Crystal record: CoNiGeSi (Pmm2)

The starting structure is that of NiSi (Pmmn), with 1/2 of the Ni replaced by Co and 1/2 of the Si replaced by Ge in one ordered arrangement.

We optimised the atoms and lattice with plane-wave PBE in Quantum ESPRESSO, keeping the symmetry. For comparison we relaxed it with the machine-learned potential SevenNet-0.

Computing times, on virtual CPUs of a shared server
Method | k-points | One run
PBE (Quantum ESPRESSO) | 13×12×8 | 53 s on 8 CPUs
SevenNet-0 | n/a | under 1 s on 1 CPU
One run is the wall time to compute the 4-atom cell from scratch, at fixed geometry with those k-points, plus any analysis of its bands, orbitals and charges, which differs between methods.

The density of states is a broadened average over interpolated bands, and can be 20% or more from the value at the Fermi level itself. The properties listed below are for a state with no moment on Co or Ni. The Fermi velocity is from interpolated bands, which at times puts it 10 to 20% too low.

data_CoNiGeSi
_symmetry_space_group_name_H-M 'Pmm2'
_symmetry_Int_Tables_number 25
_cell_length_a 3.077
_cell_length_b 3.308
_cell_length_c 4.816
_cell_angle_alpha 90
_cell_angle_beta 90
_cell_angle_gamma 90
loop_
_atom_site_label
_atom_site_fract_x
_atom_site_fract_y
_atom_site_fract_z
Si1 0.5 0.5 0.8313
Co1 0 0 0.665
Ni1 0.5 0.5 0.3434
Ge1 0 0 0.1603

Property | PBE | SevenNet-0
Formation energy (eV/atom) | −0.262 | −0.334
Volume per atom (Å³) | 12.25 | 12.23
Bulk modulus (GPa) | n/a | 189
Density of states at E_F (states/eV per atom) | 0.54 | n/a
Shear modulus (GPa) | n/a | 48
Debye temperature from elasticity (K) | n/a | 370
Highest phonon at Γ (cm⁻¹) | n/a | 370
Mean Fermi velocity (10⁵ m/s) | 3.1 | n/a

It has no band gap in PBE, and the states at the Fermi level are mainly Co d.

At 0 K, PBE in the program VASP finds no imaginary vibration at the zone centre.